Relaxed structures: MgYAlGe2

Films of MgYAlGe2 with (11-20) faces were cut to different thicknesses. Each has the bulk's composition, and bare surfaces. The in-plane lattice was held at the bulk's, and all atoms relaxed.

MgYAlGe2 (P3m1), relaxed in r2SCAN:
{"group": "P3m1", "cell": {"a": 4.264, "c": 6.91}, "sites": [["Al", "1c", "2/3", "1/3", 0.6212], ["Ge", "1b", "1/3", "2/3", 0.7504], ["Ge", "1c", "2/3", "1/3", 0.2403], ["Mg", "1b", "1/3", "2/3", 0.3576], ["Y", "1a", 0, 0, 0.0012]]}

MgYAlGe2 (P3m1), relaxed in PBEsol:
{"group": "P3m1", "cell": {"a": 4.248, "c": 6.818}, "sites": [["Al", "1c", "2/3", "1/3", 0.6242], ["Ge", "1b", "1/3", "2/3", 0.7551], ["Ge", "1c", "2/3", "1/3", 0.2363], ["Mg", "1b", "1/3", "2/3", 0.3564], ["Y", "1a", 0, 0, 0.9987]]}

The (11-20) surface of MgYAlGe2 (P3m1), 4.2 Å film, relaxed in r2SCAN:
10
Lattice="6.912 0 0 0 7.3843 0 0 0 15.1235" pbc="T T F"
Mg 4.445 1.157 6.359
Ge 1.716 1.299 6.354
Ge 5.145 5.966 6.403
Y 6.894 3.679 6.945
Al 2.739 6.36 6.941
Al 2.739 2.668 8.182
Y 6.894 7.371 8.178
Ge 5.145 2.274 8.721
Mg 4.445 4.849 8.765
Ge 1.716 4.991 8.769

The (11-20) surface of MgYAlGe2 (P3m1), 4.2 Å film, relaxed in PBEsol:
10
Lattice="6.8179 0 0 0 7.3572 0 0 0 15.1235" pbc="T T F"
Mg 4.415 1.165 6.343
Ge 1.664 1.3 6.324
Ge 5.088 5.927 6.39
Y 6.805 3.665 6.945
Al 2.681 6.337 6.938
Al 2.681 2.658 8.186
Y 6.805 7.344 8.179
Ge 5.088 2.248 8.733
Mg 4.415 4.843 8.781
Ge 1.664 4.978 8.799

The (11-20) surface of MgYAlGe2 (P3m1), 6.4 Å film, relaxed in r2SCAN:
15
Lattice="6.912 0 0 0 7.3843 0 0 0 17.247" pbc="T T F"
Ge 5.137 5.981 6.195
Mg 4.407 1.15 6.411
Ge 1.696 1.279 6.42
Y 0.072 3.707 6.683
Al 2.709 6.369 6.732
Y 0.025 0.033 8.624
Al 2.551 2.335 8.624
Ge 5.223 2.449 8.624
Ge 1.737 4.92 8.624
Mg 4.502 4.982 8.624
Al 2.709 6.369 10.515
Y 0.072 3.707 10.564
Mg 4.407 1.15 10.836
Ge 1.696 1.279 10.827
Ge 5.137 5.981 11.052

The (11-20) surface of MgYAlGe2 (P3m1), 6.4 Å film, relaxed in PBEsol:
15
Lattice="6.8179 0 0 0 7.3572 0 0 0 17.247" pbc="T T F"
Ge 5.105 5.96 6.188
Mg 4.37 1.167 6.398
Ge 1.626 1.262 6.405
Y 0.084 3.691 6.683
Al 2.654 6.337 6.744
Y 0.022 0.029 8.624
Al 2.477 2.31 8.624
Ge 5.159 2.442 8.624
Ge 1.693 4.903 8.624
Mg 4.477 4.981 8.624
Al 2.654 6.337 10.503
Y 0.084 3.691 10.564
Mg 4.37 1.167 10.849
Ge 1.626 1.262 10.842
Ge 5.105 5.96 11.059

The (11-20) surface of MgYAlGe2 (P3m1), 8.5 Å film, relaxed in r2SCAN:
20
Lattice="6.912 0 0 0 7.3843 0 0 0 19.3706" pbc="T T F"
Mg 4.408 1.18 6.339
Ge 5.136 6.006 6.302
Ge 1.713 1.289 6.428
Y 0.079 3.723 6.783
Al 2.73 6.384 6.86
Al 2.616 2.428 8.536
Ge 5.23 2.416 8.534
Y 6.875 7.374 8.464
Mg 4.457 4.895 8.638
Ge 1.724 4.918 8.715
Ge 1.724 1.226 10.655
Mg 4.457 1.203 10.733
Al 2.616 6.12 10.834
Ge 5.23 6.108 10.836
Y 6.875 3.682 10.907
Al 2.73 2.692 12.511
Y 0.079 0.031 12.588
Ge 1.713 4.982 12.943
Mg 4.408 4.872 13.031
Ge 5.136 2.314 13.069

The (11-20) surface of MgYAlGe2 (P3m1), 8.5 Å film, relaxed in PBEsol:
20
Lattice="6.8179 0 0 0 7.3572 0 0 0 19.3706" pbc="T T F"
Mg 4.377 1.189 6.324
Ge 5.084 5.971 6.299
Ge 1.654 1.286 6.406
Y 0.093 3.717 6.784
Al 2.673 6.364 6.882
Al 2.56 2.416 8.526
Ge 5.182 2.404 8.534
Y 6.786 7.341 8.477
Mg 4.411 4.878 8.647
Ge 1.669 4.898 8.743
Ge 1.669 1.22 10.628
Mg 4.411 1.199 10.724
Al 2.56 6.095 10.845
Ge 5.182 6.083 10.836
Y 6.786 3.662 10.894
Al 2.673 2.685 12.489
Y 0.093 0.039 12.586
Mg 4.377 4.867 13.047
Ge 1.654 4.964 12.965
Ge 5.084 2.292 13.071
